Relaxed structures: TcSi

In TcSi, one Si atom in 16 was replaced by Al, Zn or Pb. All runs used one cell of 32 atoms, in which the atoms and the lattice relaxed.

TcSi (P213), relaxed in r2SCAN:
{"group": "P2_13", "cell": {"a": 4.745}, "sites": [["Si", "4a", 0.1551, 0.6551, 0.8449], ["Tc", "4a", 0.1347, 0.8653, 0.3653]]}

TcSi (P213), relaxed in HSE06:
{"group": "P2_13", "cell": {"a": 4.722}, "sites": [["Si", "4a", 0.1548, 0.6548, 0.8452], ["Tc", "4a", 0.1341, 0.8659, 0.3659]]}

Al substituting for Si in TcSi (P213), 1 in 16, relaxed in r2SCAN:
{"group": "R3", "cell": {"a": 13.424, "c": 8.25}, "sites": [["Al", "3a", 0, 0, 0.3992], ["Si", "9b", 0.0001, 0.5013, 0.4051], ["Si", "9b", 0.0507, 0.8555, 0.2009], ["Si", "9b", 0.0531, 0.3542, 0.1982], ["Si", "9b", 0.1362, 0.117, 0.8648], ["Si", "9b", 0.1491, 0.6991, 0.1975], ["Tc", "3a", 0, 0, 0.1023], ["Tc", "9b", 0.0001, 0.5, 0.1169], ["Tc", "9b", 0.0054, 0.6283, 0.6286], ["Tc", "9b", 0.008, 0.1299, 0.6328], ["Tc", "9b", 0.0381, 0.2116, 0.9615], ["Tc", "9b", 0.1714, 0.4591, 0.96]]}

Al substituting for Si in TcSi (P213), 1 in 16, relaxed in PBEsol:
{"group": "R3", "cell": {"a": 13.382, "c": 8.224}, "sites": [["Al", "3a", 0, 0, 0.3999], ["Si", "9b", 0.0002, 0.5011, 0.4049], ["Si", "9b", 0.0508, 0.8552, 0.2001], ["Si", "9b", 0.0528, 0.3541, 0.1982], ["Si", "9b", 0.1359, 0.1168, 0.8652], ["Si", "9b", 0.1488, 0.6992, 0.1978], ["Tc", "3a", 0, 0, 0.1028], ["Tc", "9b", 0.0002, 0.5001, 0.1156], ["Tc", "9b", 0.0061, 0.6285, 0.6289], ["Tc", "9b", 0.0083, 0.13, 0.633], ["Tc", "9b", 0.0377, 0.2121, 0.9618], ["Tc", "9b", 0.1719, 0.4594, 0.9603]]}

Al substituting for Si in TcSi (P213), 1 in 16, relaxed in HSE06:
{"group": "R3", "cell": {"a": 13.36, "c": 8.213}, "sites": [["Al", "3a", 0, 0, 0.3984], ["Si", "9b", 0.0509, 0.8556, 0.2006], ["Si", "9b", 0.0533, 0.3542, 0.198], ["Si", "9b", 0.1361, 0.1175, 0.865], ["Si", "9b", 0.1493, 0.6995, 0.1981], ["Si", "9b", 0.1655, 0.832, 0.7383], ["Tc", "3a", 0, 0, 0.102], ["Tc", "9b", 0.0047, 0.6279, 0.6283], ["Tc", "9b", 0.008, 0.1297, 0.633], ["Tc", "9b", 0.0381, 0.2114, 0.9608], ["Tc", "9b", 0.1666, 0.8332, 0.4513], ["Tc", "9b", 0.1708, 0.4587, 0.9598]]}

Zn substituting for Si in TcSi (P213), 1 in 16, relaxed in r2SCAN:
{"group": "R3", "cell": {"a": 13.421, "c": 8.252}, "sites": [["Si", "9b", 0.0008, 0.5016, 0.4054], ["Si", "9b", 0.0504, 0.856, 0.2013], ["Si", "9b", 0.0535, 0.3543, 0.1991], ["Si", "9b", 0.1367, 0.1175, 0.8657], ["Si", "9b", 0.149, 0.6993, 0.1976], ["Tc", "3a", 0, 0, 0.0982], ["Tc", "9b", 0.0001, 0.5001, 0.1171], ["Tc", "9b", 0.0051, 0.6281, 0.629], ["Tc", "9b", 0.0081, 0.1287, 0.6327], ["Tc", "9b", 0.0377, 0.2119, 0.9607], ["Tc", "9b", 0.1707, 0.4585, 0.96], ["Zn", "3a", 0, 0, 0.3963]]}

Zn substituting for Si in TcSi (P213), 1 in 16, relaxed in PBEsol:
{"group": "R3", "cell": {"a": 13.376, "c": 8.224}, "sites": [["Si", "9b", 0.0006, 0.5013, 0.4051], ["Si", "9b", 0.0505, 0.8556, 0.201], ["Si", "9b", 0.0531, 0.3541, 0.199], ["Si", "9b", 0.1362, 0.1171, 0.8657], ["Si", "9b", 0.1489, 0.6991, 0.1976], ["Tc", "3a", 0, 0, 0.0992], ["Tc", "9b", 0, 0.5, 0.1158], ["Tc", "9b", 0.0059, 0.6284, 0.6293], ["Tc", "9b", 0.0084, 0.1292, 0.6328], ["Tc", "9b", 0.0375, 0.2124, 0.9612], ["Tc", "9b", 0.1716, 0.459, 0.9603], ["Zn", "3a", 0, 0, 0.3976]]}

Zn substituting for Si in TcSi (P213), 1 in 16, relaxed in HSE06:
{"group": "R3", "cell": {"a": 13.362, "c": 8.217}, "sites": [["Si", "9b", 0.0012, 0.5018, 0.4059], ["Si", "9b", 0.0501, 0.8559, 0.2007], ["Si", "9b", 0.0542, 0.3548, 0.1996], ["Si", "9b", 0.1363, 0.1183, 0.8661], ["Si", "9b", 0.1489, 0.6997, 0.198], ["Tc", "3a", 0, 0, 0.0958], ["Tc", "9b", 0.0043, 0.6275, 0.6289], ["Tc", "9b", 0.0075, 0.1274, 0.6323], ["Tc", "9b", 0.0368, 0.212, 0.9596], ["Tc", "9b", 0.1664, 0.8325, 0.4522], ["Tc", "9b", 0.1691, 0.4579, 0.9604], ["Zn", "3a", 0, 0, 0.3932]]}

Pb substituting for Si in TcSi (P213), 1 in 16, relaxed in r2SCAN:
{"group": "R3", "cell": {"a": 13.493, "c": 8.363}, "sites": [["Pb", "3a", 0, 0, 0.402], ["Si", "9b", 0.0006, 0.5025, 0.4055], ["Si", "9b", 0.0537, 0.8539, 0.1917], ["Si", "9b", 0.0544, 0.3567, 0.1959], ["Si", "9b", 0.1368, 0.1193, 0.8657], ["Si", "9b", 0.1458, 0.7026, 0.2045], ["Tc", "3a", 0, 0, 0.0931], ["Tc", "9b", 0.0009, 0.502, 0.1203], ["Tc", "9b", 0.0038, 0.6254, 0.6305], ["Tc", "9b", 0.0064, 0.1332, 0.6409], ["Tc", "9b", 0.0364, 0.2123, 0.959], ["Tc", "9b", 0.1662, 0.4554, 0.9543]]}

Pb substituting for Si in TcSi (P213), 1 in 16, relaxed in PBEsol:
{"group": "R3", "cell": {"a": 13.446, "c": 8.333}, "sites": [["Pb", "3a", 0, 0, 0.4023], ["Si", "9b", 0.0006, 0.5022, 0.4052], ["Si", "9b", 0.0535, 0.8537, 0.1925], ["Si", "9b", 0.0538, 0.3562, 0.196], ["Si", "9b", 0.1367, 0.1189, 0.8655], ["Si", "9b", 0.1458, 0.7021, 0.2039], ["Tc", "3a", 0, 0, 0.093], ["Tc", "9b", 0.0009, 0.5017, 0.1189], ["Tc", "9b", 0.0048, 0.626, 0.6305], ["Tc", "9b", 0.0069, 0.1334, 0.6408], ["Tc", "9b", 0.0363, 0.2125, 0.9599], ["Tc", "9b", 0.1673, 0.4558, 0.955]]}

Pb substituting for Si in TcSi (P213), 1 in 16, relaxed in HSE06:
{"group": "R3", "cell": {"a": 13.425, "c": 8.322}, "sites": [["Pb", "3a", 0, 0, 0.402], ["Si", "9b", 0.0533, 0.8537, 0.1923], ["Si", "9b", 0.0544, 0.3571, 0.1951], ["Si", "9b", 0.1358, 0.1196, 0.8655], ["Si", "9b", 0.1464, 0.7033, 0.2038], ["Si", "9b", 0.1643, 0.8308, 0.7391], ["Tc", "3a", 0, 0, 0.0928], ["Tc", "9b", 0, 0.502, 0.1221], ["Tc", "9b", 0.0038, 0.6254, 0.6309], ["Tc", "9b", 0.0064, 0.1334, 0.641], ["Tc", "9b", 0.0363, 0.2123, 0.9584], ["Tc", "9b", 0.1653, 0.4553, 0.9535]]}
